Tetragonal SrIrNiB2 from first principles

This crystal was modelled from SrIrCoB2 (I-4m2) by replacing Co by Ni.

The geometry is from r2SCAN (our DFT code, 500 eV cutoff) under symmetry constraints. Single-point runs followed with RPA@r2SCAN (VASP). Values from the hybrid HSE06 (our DFT code) and PBEsol (our DFT code) follow a separate relaxation.

Computing times, on virtual CPUs of a shared Intel Xeon server
Method | k-points | One run
r2SCAN (our DFT code) | 10×10×10 | 3.1 min on 1 CPU
PBEsol (our DFT code) | 10×10×10 | 2 min on 1 CPU
r2SCAN+rVV10 (our DFT code) | 10×10×10 | 1.9 min on 1 CPU
HSE06 (our DFT code) | 8×8×8 | 2.4 min on 4 CPUs
RPA@r2SCAN (VASP) | n/a | not given
One run is the wall time to compute the 5-atom cell from scratch, at fixed geometry with those k-points, plus any analysis of its bands, orbitals and charges, which differs between methods. The RPA's time for a cell covers about twenty starts of its program, on the primitive cell and several k-meshes, which count as one run.

The properties listed below are for a state with no moment on Ni. The RPA's numerical error is about 5 meV per atom in a crystal with a clear gap and 15 in one without, or at times three times that, so it doesn't resolve smaller differences. Its formation energies count from magnetic elements whose own energies can be 0.1 to 0.2 eV per atom off. HSE06 tends to make a metal's bands too wide and its moments too large, so a GGA is often nearer to measurement. The density of states is a broadened average over interpolated bands, and can be 20% or more from the value at the Fermi level itself.

data_SrIrNiB2
_symmetry_space_group_name_H-M 'I-4m2'
_symmetry_Int_Tables_number 119
_cell_length_a 3.686
_cell_length_b 3.686
_cell_length_c 10.98
_cell_angle_alpha 90
_cell_angle_beta 90
_cell_angle_gamma 90
loop_
_atom_site_label
_atom_site_fract_x
_atom_site_fract_y
_atom_site_fract_z
B1 0 0 0.3357
Ni1 0 0.5 0.25
Sr1 0 0 0
Ir1 0.5 0 0.25

At 0 K, r2SCAN finds no imaginary vibration at the zone centre.

Formation energy (eV/atom): r2SCAN gives −0.477, HSE06 gives −0.426, PBEsol gives −0.411, RPA@r2SCAN gives −0.363
Volume per atom (Å³): r2SCAN gives 14.92, HSE06 gives 14.85, PBEsol gives 14.52
Bulk modulus (GPa): PBEsol gives 100
Density of states at E_F (states/eV per atom): r2SCAN gives 0.35, HSE06 gives 0.25, PBEsol gives 0.36
Shear modulus (GPa): PBEsol gives 73
Debye temperature from elasticity (K): PBEsol gives 402

It has no band gap in r2SCAN. It has none in HSE06 either. The machine-learned potential MACE-MPA-0 disagrees on the shear modulus, giving 46 GPa.